Relaxed structures: TiAl

The amount of Zn in TiAl was varied, by putting it in place of one Ti atom (next to 5 Al and 7 Ti) in cells of 24 and 12 atoms. In each cell the atoms and the lattice relaxed.

TiAl (Pmmm), relaxed in PBE (Quantum ESPRESSO):
{"group": "Pmmm", "cell": {"a": 3.071, "b": 3.816, "c": 8.594}, "sites": [["Al", "1c", 0, 0, 0.5], ["Al", "2t", 0.5, 0.5, 0.334], ["Ti", "1f", 0.5, 0.5, 0], ["Ti", "2q", 0, 0, 0.1689]]}

Zn substituting for Ti (next to 5 Al and 7 Ti) in TiAl (Pmmm), 8.33% Zn, relaxed in PBE (Quantum ESPRESSO):
{"group": "Fmm2", "cell": {"a": 7.595, "b": 12.246, "c": 17.216}, "sites": [["Al", "4a", 0, 0, 0.1687], ["Al", "4a", 0, 0, 0.6667], ["Al", "8c", 0, 0.2478, 0.1669], ["Al", "16e", 0.2472, 0.1234, 0.0833], ["Al", "16e", 0.2497, 0.1236, 0.75], ["Ti", "4a", 0, 0, 0.3353], ["Ti", "4a", 0, 0, 0.503], ["Ti", "4a", 0, 0, 0.8292], ["Ti", "8c", 0, 0.2451, 0.5016], ["Ti", "8c", 0, 0.2498, 0.3316], ["Ti", "16e", 0.2498, 0.1269, 0.9161], ["Zn", "4a", 0, 0, 0.9991]]}

Zn substituting for Ti (next to 5 Al and 7 Ti) in TiAl (Pmmm), 16.7% Zn, relaxed in PBE (Quantum ESPRESSO):
12
Lattice="3.0402 3.8316 0 3.0402 -3.8316 0 3.0402 0 -8.5439" pbc="T T T"
Ti 4.56 -1.916 -7.116
Ti 4.56 1.916 -7.116
Ti 3.04 0 -5.682
Ti 6.08 0 -5.712
Al 4.56 -1.916 -4.277
Al 4.56 1.916 -4.277
Al 6.08 0 -2.881
Al 3.04 0 -2.839
Al 4.56 -1.916 -1.406
Al 4.56 1.916 -1.406
Ti 3.04 0 -0.005
Zn 6.08 0 -0.002
